Relaxed structures: Hf3Ge2

Films of Hf3Ge2 with (100) faces were cut to different thicknesses. Each has the bulk's composition, and bare surfaces. The in-plane lattice was held at the bulk's, and all atoms relaxed.

The (100) surface of Hf3Ge2 (P4/mbm), 3.6 Å film, relaxed in PBE (GPAW):
5
Lattice="7.1745 0 0 0 3.7008 0 0 0 15.4379" pbc="T T F"
Ge 0.822 0 6.671
Hf 5.876 1.85 6.734
Hf 3.587 0 7.719
Hf 1.298 1.85 8.704
Ge 6.353 0 8.767

The (100) surface of Hf3Ge2 (P4/mbm), 7.2 Å film, relaxed in PBE (GPAW):
10
Lattice="7.1745 0 0 0 3.7008 0 0 0 19.0261" pbc="T T F"
Hf 5.951 1.85 6.663
Ge 0.912 0 6.756
Hf 3.595 0 7.674
Ge 6.271 0 8.683
Hf 1.208 1.85 8.99
Hf 4.795 1.85 10.036
Ge 2.683 0 10.344
Hf 0.007 0 11.353
Ge 4.5 0 12.271
Hf 2.363 1.85 12.363

The (100) surface of Hf3Ge2 (P4/mbm), 10.8 Å film, relaxed in PBE (GPAW):
15
Lattice="7.1745 0 0 0 3.7008 0 0 0 22.6144" pbc="T T F"
Ge 0.855 0 6.741
Hf 5.889 1.85 6.654
Hf 3.564 0 7.69
Ge 6.232 0 8.67
Hf 1.205 1.85 8.948
Hf 4.779 1.85 10.066
Ge 2.641 0 10.37
Hf 0 0 11.307
Ge 4.534 0 12.245
Hf 2.395 1.85 12.548
Hf 5.97 1.85 13.666
Ge 0.942 0 13.944
Hf 3.611 0 14.924
Ge 6.32 0 15.873
Hf 1.285 1.85 15.961
